Computed properties of Fe2RuCd3 (P4/mmm)

Fe2RuCd3 was built from Fe2IrAl3 (P4/mmm) by replacing Ir by Ru, then replacing Al by Cd.

How was it computed?
PBEsol: plane-wave DFT, gave the structure
HSE06: hybrid DFT, relaxed for itself
SevenNet-l3i5: machine-learned potential, relaxed for itself

Computing times, on virtual CPUs of a shared AMD EPYC server
Method | k-points | One run
PBEsol | 13×13×4 | 66 s on 1 CPU
r2SCAN | 13×13×4 | 69 s on 1 CPU
HSEsol | 11×11×3 | 68 s on 8 CPUs
HSE06 | 11×11×3 | 46 s on 12 CPUs
SevenNet-l3i5 | n/a | under 1 s on 1 CPU
PBEsol+DMFT (w2dynamics) | 14×14×6 | not given
One run is the wall time to compute the 6-atom cell from scratch, at fixed geometry with those k-points, plus any analysis of its bands, orbitals and charges, which differs between methods. DMFT's k-points and times are for primitive cells, which can have fewer atoms, and one run covers its bands and all the iterations of its loop.

A machine-learned potential finds that this structure, once disturbed, distorts and gains at least 109 meV per atom. HSE06 tends to make a metal's bands too wide and its moments too large, so a GGA is often nearer to measurement. The density of states is a broadened average over interpolated bands, and can be 20% or more from the value at the Fermi level itself. Bulk Fe2RuCd3 was computed with parallel spins. At its relaxed geometry under PBEsol, the lower of two antiparallel starts ends within 15 meV per magnetic atom, so the true order is left open. A review of the runs doubts the density of states and spin moment per atom from HSEsol, as the run may have ended in a false, metastable or unconverged electronic or spin state.

Where are the atoms?
{"space_group": "P4/mmm (No. 123)", "abc_angstrom": [3.277, 3.277, 8.668], "angles": [90, 90, 90], "sites": [["Cd", "1d", 0.5, 0.5, 0.5], ["Cd", "2h", 0.5, 0.5, 0.1706], ["Fe", "2g", 0, 0, 0.3384], ["Ru", "1a", 0, 0, 0]]}

What does the calculation predict?
Property | PBEsol | HSE06 | SevenNet-l3i5
Formation energy (eV/atom) | 0.453 | 0.269 | 0.452
Spin moment per atom (μB) | 0.95 | 1.14 | n/a
Volume per atom (Å³) | 15.51 | 16.97 | 16.37
Density of states at E_F (states/eV per atom) | 0.84 | 0.29 | n/a
Highest phonon at Γ (cm⁻¹) | 221 | n/a | 195

It has no band gap in PBEsol, and the states at the Fermi level are mainly Fe d and Ru d. It has none in HSE06 either. Dynamical mean-field theory (PBEsol+DMFT in w2dynamics; U = 6.6 eV and J = 0.82 eV on Fe d; U = 4.7 eV and J = 0.62 eV on Ru d) describes the paramagnet at 600 K. Such results depend on U and J. The paramagnet is a metal whose carriers scatter strongly off the large moments of Fe, so no mass enhancement is given. It has unscreened d moments of up to 2.5 μB.

What is known of its stability?
At 0 K, PBEsol finds it unstable against strain. In PBEsol it is unstable against its elements.